Relaxed structures: MgZn2

In MgZn2, one Mg atom in 12 was replaced by Cd, In or Pb. All runs used one cell of 36 atoms, in which the atoms and the lattice relaxed.

MgZn2 (P63/mmc), relaxed in PBEsol (VASP):
{"group": "P6_3/mmc", "cell": {"a": 5.14, "c": 8.325}, "sites": [["Mg", "4f", "1/3", "2/3", 0.0625], ["Zn", "2a", 0, 0, 0], ["Zn", "6h", 0.17, 0.34, 0.75]]}

Cd substituting for Mg in MgZn2 (P63/mmc), 1 in 12, relaxed in PBEsol (VASP):
{"group": "P31m", "cell": {"a": 8.901, "c": 8.333}, "sites": [["Cd", "1a", 0, 0, 0.9348], ["Mg", "1a", 0, 0, 0.565], ["Mg", "2b", "1/3", "2/3", 0.5609], ["Mg", "2b", "1/3", "2/3", 0.9381], ["Mg", "3c", 0, 0.3305, 0.0622], ["Mg", "3c", 0, 0.3333, 0.437], ["Zn", "3c", 0, 0.4961, 0.7513], ["Zn", "3c", 0, 0.6646, 0.0004], ["Zn", "3c", 0, 0.6652, 0.5007], ["Zn", "3c", 0, 0.8366, 0.2529], ["Zn", "6d", 0.1652, 0.3365, 0.7486], ["Zn", "6d", 0.1708, 0.6688, 0.2495]]}

In substituting for Mg in MgZn2 (P63/mmc), 1 in 12, relaxed in PBEsol (VASP):
{"group": "P31m", "cell": {"a": 8.919, "c": 8.363}, "sites": [["In", "1a", 0, 0, 0.9353], ["Mg", "1a", 0, 0, 0.5628], ["Mg", "2b", "1/3", "2/3", 0.5602], ["Mg", "2b", "1/3", "2/3", 0.9382], ["Mg", "3c", 0, 0.6664, 0.4365], ["Mg", "3c", 0, 0.6671, 0.0635], ["Zn", "3c", 0, 0.1638, 0.2544], ["Zn", "3c", 0, 0.3355, 0.501], ["Zn", "3c", 0, 0.3361, 0.0007], ["Zn", "3c", 0, 0.5031, 0.7515], ["Zn", "6d", 0.1659, 0.8272, 0.7474], ["Zn", "6d", 0.1711, 0.5019, 0.2496]]}

Pb substituting for Mg in MgZn2 (P63/mmc), 1 in 12, relaxed in PBEsol (VASP):
{"group": "P31m", "cell": {"a": 8.929, "c": 8.442}, "sites": [["Mg", "1a", 0, 0, 0.5626], ["Mg", "2b", "1/3", "2/3", 0.5595], ["Mg", "2b", "1/3", "2/3", 0.9377], ["Mg", "3c", 0, 0.6655, 0.065], ["Mg", "3c", 0, 0.6664, 0.4364], ["Pb", "1a", 0, 0, 0.935], ["Zn", "3c", 0, 0.1648, 0.259], ["Zn", "3c", 0, 0.3374, 0.5009], ["Zn", "3c", 0, 0.3406, 0.0008], ["Zn", "3c", 0, 0.5036, 0.7508], ["Zn", "6d", 0.1681, 0.8262, 0.745], ["Zn", "6d", 0.1707, 0.5021, 0.2498]]}

Pb substituting for Mg in MgZn2 (P63/mmc), 1 in 12, relaxed in r2SCAN (VASP):
{"group": "P31m", "cell": {"a": 8.944, "c": 8.483}, "sites": [["Mg", "1a", 0, 0, 0.4376], ["Mg", "2b", "1/3", "2/3", 0.0626], ["Mg", "2b", "1/3", "2/3", 0.4412], ["Mg", "3c", 0, 0.3336, 0.5638], ["Mg", "3c", 0, 0.335, 0.9347], ["Pb", "1a", 0, 0, 0.0647], ["Zn", "3c", 0, 0.4966, 0.249], ["Zn", "3c", 0, 0.6591, 0.9991], ["Zn", "3c", 0, 0.6625, 0.4987], ["Zn", "3c", 0, 0.8351, 0.7401], ["Zn", "6d", 0.1682, 0.3422, 0.2552], ["Zn", "6d", 0.1706, 0.6688, 0.7504]]}
